Computed properties of GaIn5As3Sb3 (Pmm2)

GaIn5As3Sb3 was built from GaAl5P3Sb3 (Pmm2; itself made from AlSb by substitution) by replacing Al by In, then replacing P by As.

We optimised the atoms and lattice with plane-wave PBEsol in VASP, keeping the symmetry. We then ran the hybrid HSE06 (VASP) on the result. For comparison we relaxed it with the machine-learned potential SevenNet-l3i5 and r2SCAN (VASP).

Computing times, on virtual CPUs of a shared Intel Xeon server
Method | k-points | One run
PBEsol (VASP) | 6×2×4 | 3.4 min on 2 CPUs
r2SCAN (VASP) | 6×2×4 | 3.1 min on 6 CPUs
SCAN0 (VASP) | 3×1×2 | 5.3 min on 4 CPUs
HSE06 (VASP) | 3×1×2 | 4.8 min on 6 CPUs
SevenNet-l3i5 | n/a | under 1 s on 1 CPU
One run is the wall time to compute the 12-atom cell from scratch, at fixed geometry with those k-points, plus any analysis of its bands, orbitals and charges, which differs between methods.

Spin-orbit coupling is left out of the properties listed below, though the crystal holds Sb.

Orthorhombic, Pmm2 (No. 25), with a = 4.408 Å, b = 13.264 Å, c = 6.231 Å
In 2g (0, 0.1584, 0.016), 1c (1/2, 0, 0.518), 2h (1/2, 0.3262, 0.482)
As 1a (0, 0, 0.758), 2h (1/2, 0.1580, 0.256)
Ga 1b (0, 1/2, 0.983)
Sb 2g (0, 0.3323, 0.756), 1d (1/2, 1/2, 0.222)

Ga has 4 Sb at 2.64 to 2.66 Å.

Method | Band gap (eV) | Formation energy (eV/atom) | Volume per atom (Å³) | Bulk modulus (GPa)
PBEsol | 0.00 | −0.131 | 30.36 | n/a
HSE06 | 0.20 | n/a | n/a | n/a
SevenNet-l3i5 | n/a | −0.179 | 31.79 | 42
r2SCAN | 0.00 | −0.302 | 30.73 | n/a

It has no band gap in PBEsol.

At 0 K, SevenNet-l3i5 finds no imaginary vibration in a supercell of 48 atoms.